Relaxed structures: Sn2SSe3

In Sn2SSe3, a fraction x of the S atoms was replaced by Te. Every composition used one cell of 12 atoms with 2 of these sites, and the atoms and the lattice relaxed.

Sn2SSe3 (C2/m), relaxed in LDA (CP2K):
{"group": "C2/m", "cell": {"a": 24.254, "b": 3.767, "c": 6.515, "beta": 105.51}, "sites": [["S", "4i", 0.1888, 0, 0.521], ["Se", "4i", 0.0676, 0.5, 0.2346], ["Se", "4i", 0.0676, 0, 0.7332], ["Se", "4i", 0.1827, 0.5, 0.0169], ["Sn", "2a", 0, 0, 0], ["Sn", "2d", 0, 0.5, 0.5], ["Sn", "4i", 0.2498, 0.5, 0.746]]}

Sn4TeSSe6 (Cm), relaxed in LDA (CP2K):
{"group": "Cm", "cell": {"a": 24.597, "b": 3.826, "c": 6.619, "beta": 105.55}, "sites": [["S", "2a", 0.184, 0, 0.5177], ["Se", "2a", 0.0693, 0, 0.7298], ["Se", "2a", 0.0708, 0.5, 0.2422], ["Se", "2a", 0.1763, 0.5, 0.0094], ["Se", "2a", 0.3087, 0, 0.9796], ["Se", "2a", 0.4373, 0.5, 0.2645], ["Se", "2a", 0.4387, 0, 0.7773], ["Sn", "2a", 0.0022, 0.5, 0.5012], ["Sn", "2a", 0.0063, 0, 0.0062], ["Sn", "2a", 0.2424, 0, 0.2422], ["Sn", "2a", 0.2441, 0.5, 0.7451], ["Te", "2a", 0.3199, 0.5, 0.4848]]}

Sn2TeSe3 (C2/m), relaxed in LDA (CP2K):
{"group": "C2/m", "cell": {"a": 25.17, "b": 3.846, "c": 6.739, "beta": 105.02}, "sites": [["Se", "4i", 0.0637, 0, 0.7303], ["Se", "4i", 0.0644, 0.5, 0.2279], ["Se", "4i", 0.1842, 0.5, 0.0061], ["Sn", "2a", 0, 0, 0], ["Sn", "2d", 0, 0.5, 0.5], ["Sn", "4i", 0.2459, 0, 0.2374], ["Te", "4i", 0.1768, 0, 0.5166]]}
